Relaxed structures: AgAl

In AgAl, one Ag atom in 12 (site 2 of 4) was replaced by Cu, Au or Pb. All runs used one cell of 24 atoms, in which the atoms and the lattice relaxed.

AgAl (Fmm2), relaxed in r2SCAN:
{"group": "Fmm2", "cell": {"a": 5.641, "b": 5.648, "c": 24.801}, "sites": [["Ag", "4a", 0, 0, 0.0002], ["Ag", "4a", 0, 0, 0.6725], ["Ag", "8b", 0.25, 0.25, 0.085], ["Ag", "8b", 0.25, 0.25, 0.4158], ["Al", "4a", 0, 0, 0.1651], ["Al", "4a", 0, 0, 0.3342], ["Al", "4a", 0, 0, 0.5023], ["Al", "4a", 0, 0, 0.8361], ["Al", "8b", 0.25, 0.25, 0.2509]]}

AgAl (started in Fmm2), relaxed in PBEsol (doubtful: it relaxed to a cell whose proportions differ from the given one's by over 8%):
{"group": "I4mm", "cell": {"a": 3.98, "c": 24.607}, "sites": [["Ag", "2a", 0, 0, 0.3282], ["Ag", "2a", 0, 0, 0.9996], ["Ag", "4b", 0, 0.5, 0.0832], ["Ag", "4b", 0, 0.5, 0.4156], ["Al", "2a", 0, 0, 0.162], ["Al", "2a", 0, 0, 0.4977], ["Al", "2a", 0, 0, 0.6645], ["Al", "2a", 0, 0, 0.8373], ["Al", "4b", 0, 0.5, 0.2496]]}

AgAl (Fmm2), relaxed in r2SCAN+SOC:
{"group": "Fmm2", "cell": {"a": 5.637, "b": 5.647, "c": 24.795}, "sites": [["Ag", "4a", 0, 0, 0.0002], ["Ag", "4a", 0, 0, 0.6725], ["Ag", "8b", 0.25, 0.25, 0.085], ["Ag", "8b", 0.25, 0.25, 0.4158], ["Al", "4a", 0, 0, 0.165], ["Al", "4a", 0, 0, 0.3342], ["Al", "4a", 0, 0, 0.5023], ["Al", "4a", 0, 0, 0.8362], ["Al", "8b", 0.25, 0.25, 0.2509]]}

AgAl (Fmm2), relaxed in HSE06:
{"group": "Fmm2", "cell": {"a": 5.664, "b": 5.666, "c": 25.131}, "sites": [["Ag", "4a", 0, 0, 0.0004], ["Ag", "4a", 0, 0, 0.6719], ["Ag", "8b", 0.25, 0.25, 0.0848], ["Ag", "8b", 0.25, 0.25, 0.4163], ["Al", "4a", 0, 0, 0.1643], ["Al", "4a", 0, 0, 0.3346], ["Al", "4a", 0, 0, 0.5023], ["Al", "4a", 0, 0, 0.8369], ["Al", "8b", 0.25, 0.25, 0.2505]]}

AgAl (Fmm2), relaxed in HISS:
{"group": "Fmm2", "cell": {"a": 5.648, "b": 5.654, "c": 25.134}, "sites": [["Ag", "4a", 0, 0, 0.0004], ["Ag", "4a", 0, 0, 0.6718], ["Ag", "8b", 0.25, 0.25, 0.085], ["Ag", "8b", 0.25, 0.25, 0.4161], ["Al", "4a", 0, 0, 0.1651], ["Al", "4a", 0, 0, 0.3344], ["Al", "4a", 0, 0, 0.5023], ["Al", "4a", 0, 0, 0.8364], ["Al", "8b", 0.25, 0.25, 0.2506]]}

Cu substituting for Ag (site 2 of 4) in AgAl (Fmm2), 1 in 12, relaxed in r2SCAN:
24
Lattice="3.9658 3.9658 0 3.9737 -3.9737 0 -1.9829 -1.9829 -12.3383" pbc="T T T"
Ag 1.989 -3.97 -10.257
Ag 0.003 -1.985 -10.257
Ag 3.97 -1.989 -10.257
Ag 1.985 -0.003 -10.257
Al 1.983 1.983 -8.289
Al 1.987 -1.987 -8.241
Al 0 0 -8.214
Al 3.97 -0.004 -8.214
Al 4.006 -1.99 -6.133
Al 1.984 0.033 -6.133
Al 5.955 -0.041 -6.133
Al 3.933 1.982 -6.133
Ag 1.987 -1.987 -4.269
Cu 1.983 1.983 -4.326
Al 0 0 -4.076
Al 3.97 -0.004 -4.076
Ag 3.989 -1.989 -2.147
Ag 1.985 0.015 -2.147
Ag 5.955 -0.023 -2.147
Ag 3.95 1.981 -2.147
Al 1.987 -1.987 -0.085
Al 1.983 1.983 -0.068
Ag 0 0 -0.028
Ag 3.97 -0.004 -0.026

Cu substituting for Ag (site 2 of 4) in AgAl (Fmm2), 1 in 12, relaxed in PBEsol (doubtful: it relaxed to a cell whose proportions differ from the given one's by over 8%):
24
Lattice="3.9606 3.9606 0 3.9616 -3.9616 0 -1.9803 -1.9803 -12.2345" pbc="T T T"
Ag 1.981 -3.96 -10.195
Ag 0.002 -1.981 -10.195
Ag 3.96 -1.981 -10.195
Ag 1.981 -0.002 -10.195
Al 1.98 1.98 -8.264
Al 1.981 -1.981 -8.218
Al 0 0 -8.178
Al 3.961 -0.001 -8.179
Al 3.995 -1.981 -6.07
Al 1.98 0.034 -6.07
Al 5.942 -0.035 -6.07
Al 3.927 1.98 -6.07
Cu 1.98 1.98 -4.253
Ag 1.981 -1.981 -4.216
Al 0 0 -3.994
Al 3.961 -0.001 -3.994
Ag 3.978 -1.981 -2.112
Ag 1.981 0.016 -2.112
Ag 5.942 -0.017 -2.112
Ag 3.944 1.98 -2.112
Al 1.981 -1.981 -0.082
Al 1.98 1.98 -0.067
Ag 0 0 -0.032
Ag 3.961 -0.001 -0.03

Cu substituting for Ag (site 2 of 4) in AgAl (Fmm2), 1 in 12, relaxed in r2SCAN+SOC:
24
Lattice="3.9635 3.9635 0 3.9737 -3.9737 0 -1.9818 -1.9818 -12.3331" pbc="T T T"
Ag 1.989 -3.97 -10.253
Ag 0.004 -1.985 -10.253
Ag 3.97 -1.989 -10.253
Ag 1.985 -0.004 -10.253
Al 1.982 1.982 -8.288
Al 1.987 -1.987 -8.239
Al 0 0 -8.213
Al 3.969 -0.005 -8.211
Al 4.006 -1.991 -6.13
Al 1.983 0.032 -6.13
Al 5.954 -0.042 -6.13
Al 3.931 1.981 -6.13
Ag 1.987 -1.987 -4.267
Cu 1.982 1.982 -4.323
Al 0 0 -4.073
Al 3.969 -0.005 -4.075
Ag 3.988 -1.99 -2.145
Ag 1.984 0.015 -2.145
Ag 5.953 -0.025 -2.145
Ag 3.949 1.979 -2.145
Al 1.987 -1.987 -0.083
Al 1.982 1.982 -0.068
Ag 0 0 -0.027
Ag 3.969 -0.005 -0.026

Cu substituting for Ag (site 2 of 4) in AgAl (Fmm2), 1 in 12, relaxed in HSE06:
24
Lattice="3.9832 3.9832 0 3.9891 -3.9891 0 -1.9916 -1.9916 -12.4975" pbc="T T T"
Ag 1.996 -3.986 -10.401
Ag 0.003 -1.993 -10.401
Ag 3.986 -1.996 -10.401
Ag 1.993 -0.003 -10.401
Al 1.995 -1.995 -8.363
Al 1.992 1.992 -8.418
Al 0 0 -8.333
Al 3.986 -0.003 -8.332
Al 4.02 -1.997 -6.208
Al 1.992 0.031 -6.208
Al 5.98 -0.037 -6.208
Al 3.952 1.991 -6.208
Cu 1.992 1.992 -4.352
Ag 1.995 -1.995 -4.312
Al 0 0 -4.115
Al 3.986 -0.003 -4.117
Ag 4.003 -1.996 -2.168
Ag 1.993 0.014 -2.168
Ag 5.979 -0.02 -2.168
Ag 3.97 1.99 -2.168
Al 1.995 -1.995 -0.079
Al 1.992 1.992 -0.071
Ag 0 0 -0.03
Ag 3.986 -0.003 -0.029

Cu substituting for Ag (site 2 of 4) in AgAl (Fmm2), 1 in 12, relaxed in HISS:
24
Lattice="3.974 3.974 0 3.9865 -3.9865 0 -1.987 -1.987 -12.4799" pbc="T T T"
Ag 1.996 -3.982 -10.383
Ag 0.005 -1.99 -10.383
Ag 3.982 -1.996 -10.383
Ag 1.99 -0.005 -10.383
Al 1.987 1.987 -8.393
Al 1.993 -1.993 -8.334
Al 0 0 -8.314
Al 3.98 -0.006 -8.311
Al 4.017 -1.998 -6.202
Al 1.988 0.03 -6.202
Al 5.972 -0.043 -6.202
Al 3.944 1.986 -6.202
Ag 1.993 -1.993 -4.305
Cu 1.987 1.987 -4.346
Al 0 0 -4.125
Al 3.98 -0.006 -4.128
Ag 3.998 -1.996 -2.169
Ag 1.99 0.012 -2.169
Ag 5.97 -0.024 -2.169
Ag 3.962 1.984 -2.169
Al 1.993 -1.993 -0.08
Al 1.987 1.987 -0.071
Ag 0 0 -0.03
Ag 3.98 -0.006 -0.028

Au substituting for Ag (site 2 of 4) in AgAl (Fmm2), 1 in 12, relaxed in r2SCAN:
24
Lattice="3.9815 3.9815 0 3.9882 -3.9882 0 -1.9908 -1.9908 -12.4108" pbc="T T T"
Ag 1.996 -3.988 -10.318
Ag 0.001 -1.992 -10.318
Ag 3.988 -1.996 -10.318
Ag 1.992 -0.001 -10.318
Al 1.994 -1.994 -8.361
Al 0 0 -8.278
Al 3.985 -0.003 -8.282
Al 1.991 1.991 -8.33
Al 1.995 -3.973 -6.22
Al 0.015 -1.993 -6.22
Al 3.973 -1.995 -6.22
Al 1.993 -0.015 -6.22
Au 1.991 1.991 -4.397
Ag 1.994 -1.994 -4.272
Al 0 0 -4.083
Al 3.985 -0.003 -4.083
Ag 3.989 -1.996 -2.108
Ag 1.993 0.001 -2.108
Ag 5.977 -0.008 -2.108
Ag 3.98 1.989 -2.108
Al 1.994 -1.994 -0.061
Ag 0 0 -0.007
Ag 3.985 -0.003 -0.006
Al 1.991 1.991 -0.045

Au substituting for Ag (site 2 of 4) in AgAl (Fmm2), 1 in 12, relaxed in PBEsol (doubtful: it relaxed to a cell whose proportions differ from the given one's by over 8%):
24
Lattice="3.9767 3.9767 0 3.9771 -3.9771 0 -1.9884 -1.9884 -12.2998" pbc="T T T"
Ag 1.989 -3.979 -10.249
Ag -0.001 -1.988 -10.249
Ag 3.979 -1.989 -10.249
Ag 1.988 0.001 -10.249
Al 1.989 -1.989 -8.329
Al 1.988 1.988 -8.297
Al 0 0 -8.239
Al 3.977 0 -8.241
Al 1.988 -3.964 -6.154
Al 0.013 -1.989 -6.154
Al 3.964 -1.988 -6.154
Al 1.989 -0.013 -6.154
Au 1.988 1.988 -4.326
Ag 1.989 -1.989 -4.216
Al 0 0 -3.993
Al 3.977 0 -3.995
Ag 3.98 -1.988 -2.074
Ag 1.989 0.002 -2.074
Ag 5.965 -0.003 -2.074
Ag 3.974 1.988 -2.074
Al 1.989 -1.989 -0.058
Ag 0 0 -0.012
Ag 3.977 0 -0.01
Al 1.988 1.988 -0.046

Au substituting for Ag (site 2 of 4) in AgAl (Fmm2), 1 in 12, relaxed in r2SCAN+SOC:
24
Lattice="3.9802 3.9802 0 3.9872 -3.9872 0 -1.9901 -1.9901 -12.3986" pbc="T T T"
Ag 1.996 -3.987 -10.308
Ag 0.001 -1.992 -10.308
Ag 3.987 -1.996 -10.308
Ag 1.992 -0.001 -10.308
Al 1.994 -1.994 -8.354
Al 0 0 -8.268
Al 3.984 -0.003 -8.273
Al 1.99 1.99 -8.322
Al 1.994 -3.972 -6.21
Al 0.015 -1.993 -6.21
Al 3.972 -1.994 -6.21
Al 1.993 -0.015 -6.21
Au 1.99 1.99 -4.398
Ag 1.994 -1.994 -4.268
Al 0 0 -4.078
Al 3.984 -0.003 -4.078
Ag 3.989 -1.995 -2.108
Ag 1.992 0.002 -2.108
Ag 5.975 -0.009 -2.108
Ag 3.978 1.988 -2.108
Al 1.994 -1.994 -0.063
Ag 0 0 -0.008
Ag 3.984 -0.003 -0.007
Al 1.99 1.99 -0.045

Au substituting for Ag (site 2 of 4) in AgAl (Fmm2), 1 in 12, relaxed in HSE06:
24
Lattice="3.9986 3.9986 0 4.001 -4.001 0 -1.9993 -1.9993 -12.5591" pbc="T T T"
Ag 2.001 -4.002 -10.453
Ag -0.001 -2 -10.453
Ag 4.002 -2.001 -10.453
Ag 2 0.001 -10.453
Al 2.001 -2.001 -8.481
Al 0 0 -8.383
Al 4 -0.001 -8.388
Al 1.999 1.999 -8.44
Al 2 -3.988 -6.282
Al 0.013 -2.001 -6.282
Al 3.988 -2 -6.282
Al 2.001 -0.013 -6.282
Au 1.999 1.999 -4.44
Ag 2.001 -2.001 -4.309
Al 0 0 -4.115
Al 4 -0.001 -4.114
Ag 4.005 -2.001 -2.135
Ag 2 0.004 -2.135
Ag 6 -0.006 -2.135
Ag 3.995 1.999 -2.135
Al 2.001 -2.001 -0.06
Ag 0 0 -0.014
Ag 4 -0.001 -0.013
Al 1.999 1.999 -0.046

Au substituting for Ag (site 2 of 4) in AgAl (Fmm2), 1 in 12, relaxed in HISS:
24
Lattice="3.9883 3.9883 0 3.9921 -3.9921 0 -1.9942 -1.9942 -12.5514" pbc="T T T"
Ag 1.997 -3.993 -10.443
Ag -0.001 -1.995 -10.443
Ag 3.993 -1.997 -10.443
Ag 1.995 0.001 -10.443
Al 1.996 -1.996 -8.464
Al 0 0 -8.369
Al 3.99 -0.002 -8.374
Al 1.994 1.994 -8.417
Al 1.996 -3.977 -6.278
Al 0.015 -1.996 -6.278
Al 3.977 -1.996 -6.278
Al 1.996 -0.015 -6.278
Au 1.994 1.994 -4.439
Ag 1.996 -1.996 -4.304
Al 0 0 -4.131
Al 3.99 -0.002 -4.13
Ag 3.996 -1.997 -2.138
Ag 1.995 0.004 -2.138
Ag 5.985 -0.008 -2.138
Ag 3.984 1.993 -2.138
Al 1.996 -1.996 -0.065
Ag 0 0 -0.014
Ag 3.99 -0.002 -0.013
Al 1.994 1.994 -0.046

Pb substituting for Ag (site 2 of 4) in AgAl (Fmm2), 1 in 12, relaxed in r2SCAN:
24
Lattice="4.0914 4.0914 0 4.0925 -4.0925 0 -2.0457 -2.0457 -12.1844" pbc="T T T"
Ag 2.046 -2.046 -12.136
Al 4.092 -0.001 -12.144
Ag 2.046 2.046 -12.147
Ag 2.048 -4.1 -10.113
Ag -0.007 -2.044 -10.113
Ag 4.1 -2.048 -10.113
Ag 2.044 0.007 -10.113
Al 2.046 -2.046 -8.24
Al 0 0 -8.178
Al 4.092 -0.001 -8.179
Al 2.046 2.046 -8.157
Al 2.047 -4.028 -6.247
Al 0.064 -2.045 -6.247
Al 4.028 -2.047 -6.247
Al 2.045 -0.064 -6.247
Ag 2.046 -2.046 -4.202
Al 0 0 -4.11
Al 4.092 -0.001 -4.121
Pb 2.046 2.046 -4.102
Ag 4.044 -2.045 -1.975
Ag 2.047 -0.048 -1.975
Ag 6.137 0.047 -1.975
Ag 4.14 2.044 -1.975
Al 2.046 2.046 -0.009

Pb substituting for Ag (site 2 of 4) in AgAl (Fmm2), 1 in 12, relaxed in PBEsol (doubtful: it relaxed to a cell whose proportions differ from the given one's by over 8%):
24
Lattice="4.0755 4.0755 0 4.0892 -4.0892 0 -2.0377 -2.0377 -12.0889" pbc="T T T"
Al 4.082 -0.007 -12.053
Ag 2.038 2.038 -12.06
Ag 2.045 -2.045 -12.046
Ag 2.05 -4.094 -10.063
Ag 4.094 -2.05 -10.063
Ag -0.005 -2.039 -10.063
Ag 2.039 0.005 -10.063
Al 2.045 -2.045 -8.232
Al 0 0 -8.163
Al 4.082 -0.007 -8.167
Al 2.038 2.038 -8.155
Al 2.046 -4.02 -6.185
Al 0.069 -2.044 -6.185
Al 4.02 -2.046 -6.185
Al 2.044 -0.069 -6.185
Ag 2.045 -2.045 -4.149
Al 0 0 -3.974
Al 4.082 -0.007 -3.982
Pb 2.038 2.038 -4.042
Ag 4.037 -2.046 -1.947
Ag 2.044 -0.052 -1.947
Ag 6.121 0.038 -1.947
Ag 4.128 2.032 -1.947
Al 2.038 2.038 -0.017

Pb substituting for Ag (site 2 of 4) in AgAl (Fmm2), 1 in 12, relaxed in r2SCAN+SOC:
24
Lattice="4.0901 4.0901 0 4.0852 -4.0852 0 -2.0451 -2.0451 -12.1869" pbc="T T T"
Ag 2.045 2.045 -12.151
Ag 2.043 -2.043 -12.141
Al 4.088 0.002 -12.146
Ag 2.043 -4.094 -10.116
Ag -0.009 -2.042 -10.116
Ag 4.094 -2.043 -10.116
Ag 2.042 0.009 -10.116
Al 2.043 -2.043 -8.242
Al 0 0 -8.181
Al 4.088 0.002 -8.182
Al 2.045 2.045 -8.163
Al 2.042 -4.025 -6.246
Al 0.061 -2.043 -6.246
Al 4.025 -2.042 -6.246
Al 2.043 -0.061 -6.246
Ag 2.043 -2.043 -4.206
Al 0 0 -4.11
Al 4.088 0.002 -4.116
Pb 2.045 2.045 -4.103
Ag 4.038 -2.041 -1.976
Ag 2.044 -0.047 -1.976
Ag 6.131 0.052 -1.976
Ag 4.137 2.046 -1.976
Al 2.045 2.045 -0.006

Pb substituting for Ag (site 2 of 4) in AgAl (Fmm2), 1 in 12, relaxed in HSE06:
24
Lattice="4.1269 4.1269 0 4.1018 -4.1018 0 -2.0634 -2.0634 -12.2843" pbc="T T T"
Ag 2.051 -2.051 -12.239
Al 4.114 0.013 -12.248
Ag 2.063 2.063 -12.244
Ag 2.046 -4.115 -10.197
Ag -0.013 -2.056 -10.197
Ag 4.115 -2.046 -10.197
Ag 2.056 0.013 -10.197
Al 2.051 -2.051 -8.31
Al 0 0 -8.25
Al 4.114 0.013 -8.244
Al 2.063 2.063 -8.222
Al 2.048 -4.04 -6.295
Al 0.062 -2.053 -6.295
Al 4.04 -2.048 -6.295
Al 2.053 -0.062 -6.295
Ag 2.051 -2.051 -4.225
Al 0 0 -4.146
Al 4.114 0.013 -4.146
Pb 2.063 2.063 -4.135
Ag 4.063 -2.046 -1.995
Ag 2.056 -0.039 -1.995
Ag 6.173 0.064 -1.995
Ag 4.165 2.071 -1.995
Al 2.063 2.063 -0.011

Pb substituting for Ag (site 2 of 4) in AgAl (Fmm2), 1 in 12, relaxed in HISS:
24
Lattice="4.1169 4.1169 0 4.0931 -4.0931 0 -2.0584 -2.0584 -12.2665" pbc="T T T"
Ag 2.047 -2.047 -12.221
Al 4.105 0.012 -12.231
Ag 2.058 2.058 -12.228
Ag 2.042 -4.105 -10.174
Ag -0.012 -2.051 -10.174
Ag 4.105 -2.042 -10.174
Ag 2.051 0.012 -10.174
Al 2.047 -2.047 -8.266
Al 0 0 -8.212
Al 4.105 0.012 -8.214
Al 2.058 2.058 -8.192
Al 2.041 -4.042 -6.286
Al 0.051 -2.052 -6.286
Al 4.042 -2.041 -6.286
Al 2.052 -0.051 -6.286
Ag 2.047 -2.047 -4.23
Al 0 0 -4.179
Al 4.105 0.012 -4.176
Pb 2.058 2.058 -4.131
Ag 4.055 -2.042 -2.002
Ag 2.051 -0.038 -2.002
Ag 6.159 0.062 -2.002
Ag 4.155 2.066 -2.002
Al 2.058 2.058 -0.004
